Nb2GeSn (P3m1)

Nb2GeSn was derived from Si2GeSn (P3m1; itself made from Ge by substitution) by replacing Si by Nb.

We optimised the atoms and lattice with plane-wave PBE in GPAW, keeping the symmetry. For comparison we relaxed it with the machine-learned potential PET-OMat-S.

Computing times, on virtual CPUs of a shared server
Method | k-points | One run
PBE (GPAW) | 9×9×3 | 94 s on 4 CPUs
PET-OMat-S | n/a | under 1 s on 1 CPU
One run is the wall time to compute the 8-atom cell from scratch, at fixed geometry with those k-points, plus any analysis of its bands, orbitals and charges, which differs between methods.

An atom moved by 1.7 Å as the cell relaxed, so its bonds may not be those that it was built with. The cell's proportions changed by 65% as it relaxed. A machine-learned potential finds that this structure, once disturbed, distorts and gains at least 209 meV per atom. The density of states is a broadened average over interpolated bands, and can be 20% or more from the value at the Fermi level itself.

The crystal is trigonal (P3m1). Its primitive cell in POSCAR format:
Nb2GeSn
1.0
3.2421 0 0
-1.621 2.8077 0
0 0 18.2746
Nb Ge Sn
4 2 2
Direct
0.6667 0.3333 0.9212
0.3333 0.6667 0.8072
0.6667 0.3333 0.6922
0.3333 0.6667 0.0342
0.3333 0.6667 0.5831
0.6667 0.3333 0.4785
0.3333 0.6667 0.3192
0.6667 0.3333 0.1644

At 0 K, PET-OMat-S finds it unstable, with imaginary vibration at the zone centre (down to 32i cm⁻¹). In PBE it is unstable against its elements.

Property | PBE | PET-OMat-S
Formation energy (eV/atom) | 0.272 | 0.249
Volume per atom (Å³) | 20.79 | 21.01
Density of states at E_F (states/eV per atom) | 0.97 | n/a

It has no band gap in PBE, and the states at the Fermi level are mainly Nb d.